Relaxed structures: CaLa4N4

Films of CaLa4N4 were cut with (100) or (101) faces. Each has the bulk's composition, and bare surfaces. Indices refer to the conventional cell of the ordered crystal (I4/m). The in-plane lattice was held at the bulk's, and all atoms relaxed.

CaLa4N4 (I4/m), relaxed in WC (SIESTA):
{"group": "I4/m", "cell": {"a": 8.225, "c": 5.291}, "sites": [["Ca", "2a", 0, 0, 0], ["La", "8h", 0.1115, 0.6873, 0.5], ["N", "8h", 0.0955, 0.6979, 0]]}

The (100) surface of CaLa4N4 (I4/m), 8.2 Å film, relaxed in r2SCAN (our DFT code):
18
Lattice="5.3229 0 0 0 8.329 0 0 0 20.3325" pbc="T T F"
La 2.661 0.718 6.516
N 0 0.503 6.773
La 0 6.691 7.287
N 2.661 6.846 7.49
Ca 2.661 4.205 8.231
N 2.661 1.676 8.613
La 0 1.592 8.823
N 0 7.512 9.715
La 2.661 7.456 9.703
La 0 5.038 10.629
N 2.661 4.981 10.617
La 2.661 2.572 11.509
N 0 2.488 11.72
Ca 0 8.288 12.102
N 0 5.648 12.842
La 2.661 5.802 13.046
N 2.661 3.662 13.559
La 0 3.447 13.817

The (100) surface of CaLa4N4 (I4/m), 8.2 Å film, relaxed in PBEsol (our DFT code):
18
Lattice="5.2751 0 0 0 8.197 0 0 0 20.3325" pbc="T T F"
La 2.638 0.706 6.568
N 0 0.511 6.823
La 0 6.592 7.368
N 2.638 6.748 7.537
Ca 2.638 4.147 8.267
N 2.638 1.668 8.66
La 0 1.592 8.882
N 0 7.418 9.713
La 2.638 7.356 9.741
La 0 4.94 10.592
N 2.638 4.877 10.619
La 2.638 2.506 11.45
N 0 2.431 11.673
Ca 0 8.148 12.066
N 0 5.548 12.795
La 2.638 5.703 12.964
N 2.638 3.588 13.51
La 0 3.393 13.764

The (100) surface of CaLa4N4 (I4/m), 8.2 Å film, relaxed in WC (SIESTA):
18
Lattice="5.2907 0 0 0 8.2246 0 0 0 20.3325" pbc="T T F"
La 2.645 0.718 6.549
N 0 0.533 6.782
La 0 6.612 7.343
N 2.645 6.766 7.48
Ca 2.645 4.159 8.289
N 2.645 1.678 8.671
La 0 1.609 8.88
N 0 7.433 9.697
La 2.645 7.378 9.729
N 2.645 4.904 10.635
La 0 4.959 10.604
La 2.645 2.503 11.453
N 0 2.434 11.662
Ca 0 8.178 12.044
N 0 5.571 12.852
La 2.645 5.725 12.989
N 2.645 3.579 13.551
La 0 3.394 13.783

The (101) surface of CaLa4N4 (I4/m), 8.9 Å film, relaxed in r2SCAN (our DFT code):
18
Lattice="6.4629 0.0065 0 -1.1023 6.3682 0 0 0 20.8766" pbc="T T F"
La 2.022 1.989 6.527
La 4.022 6.008 7.293
N 3.044 3.868 7.359
N 0.237 2.222 8.008
N 3.179 0.716 8.188
Ca 0.972 4.647 8.188
La 4.498 2.904 8.945
N 5.229 5.374 9.276
La 1.109 1.086 9.852
La 3.333 6.061 11.025
N 5.675 1.779 11.601
La -0.057 4.243 11.932
N 2.365 0.063 12.689
Ca 3.47 2.5 12.688
N 4.205 4.925 12.869
N 1.398 3.279 13.517
La 0.42 1.139 13.584
La 2.42 5.158 14.35

The (101) surface of CaLa4N4 (I4/m), 8.9 Å film, relaxed in PBEsol (our DFT code):
18
Lattice="6.368 0 0 -1.0924 6.2736 0 0 0 20.8766" pbc="T T F"
La 2.05 1.909 6.596
N 3.029 3.781 7.417
La 4.036 5.92 7.352
N 0.252 2.148 8.015
Ca 0.982 4.57 8.214
N 3.183 0.659 8.26
La 4.472 2.82 9.019
N 5.2 5.272 9.314
La 1.116 1.065 9.92
La 3.253 5.97 10.957
N 5.538 1.764 11.563
La -0.102 4.216 11.857
N 2.279 0.103 12.616
Ca 3.387 2.465 12.662
N 4.118 4.888 12.862
La 0.334 1.115 13.525
N 1.341 3.255 13.459
La 2.32 5.126 14.281

The (101) surface of CaLa4N4 (I4/m), 8.9 Å film, relaxed in WC (SIESTA):
18
Lattice="6.3891 0.0003 0 -1.0957 6.2944 0 0 0 20.8766" pbc="T T F"
La 2.098 1.822 6.603
N 3.046 3.743 7.331
La 4.117 5.928 7.378
N 0.257 2.081 7.939
N 3.243 0.589 8.324
Ca 1.052 4.529 8.291
La 4.509 2.804 9.018
N 5.236 5.24 9.346
La 1.139 1.067 9.957
La 3.246 5.992 10.92
N 5.537 1.819 11.531
La -0.125 4.256 11.858
N 2.237 0.176 12.552
Ca 3.332 2.53 12.585
N 4.127 4.978 12.938
La 0.268 1.131 13.498
N 1.339 3.316 13.546
La 2.286 5.237 14.273
